Hf2GeSiO8 (R3m)

Hf2GeSiO8 was derived from Sn2GeSiO8 (R3m; itself made from SiO2 by substitution) by replacing Sn by Hf.

Method
We optimised the atoms and lattice with plane-wave PBE in VASP, keeping the symmetry. We then ran the hybrid HSE06@PBE (GPAW) on the result. For comparison we relaxed it with the machine-learned potential MACE-MPA-0+D3(BJ).

Computing times, on virtual CPUs of a shared server
Method | k-points | One run
PBE (VASP) | 5×5×5 | not given
HSE06@PBE (GPAW) | 3×3×3 | 15 min on 6 CPUs
MACE-MPA-0+D3(BJ) | n/a | under 1 s on 1 CPU
One run is the wall time to compute the 12-atom cell from scratch, at fixed geometry with those k-points, plus any analysis of its bands, orbitals and charges, which differs between methods.

Structure
data_Hf2GeSiO8
_symmetry_space_group_name_H-M 'R3m'
_symmetry_Int_Tables_number 160
_cell_length_a 5.915
_cell_length_b 5.915
_cell_length_c 29.08
_cell_angle_alpha 90
_cell_angle_beta 90
_cell_angle_gamma 120
loop_
_atom_site_label
_atom_site_fract_x
_atom_site_fract_y
_atom_site_fract_z
O1 0 0 0.3195
O2 0.3487 0.1744 0.2284
O3 0 0 0.8138
O4 0.0296 0.5148 0.0605
Si1 0 0 0.3757
Ge1 0 0 0.8739
Hf1 0 0 0.2527
Hf2 0 0 0.7475

Stability
At 0 K, MACE-MPA-0+D3(BJ) finds it unstable, with imaginary vibration at the zone centre (down to 103i cm⁻¹).

Properties
Property | Method and value
Band gap (eV) | PBE gives 4.46, HSE06@PBE gives 6.14
Formation energy (eV/atom) | PBE gives −2.785, MACE-MPA-0+D3(BJ) gives −2.853
Volume per atom (Å³) | PBE gives 24.47, MACE-MPA-0+D3(BJ) gives 24.30
Harmonic-mean electron mass (m_e) | PBE gives 0.707
Harmonic-mean hole mass (m_e) | PBE gives 2.13

In PBE the gap is direct; the valence edge is mainly O p; the conduction edge is mainly O s and Hf s.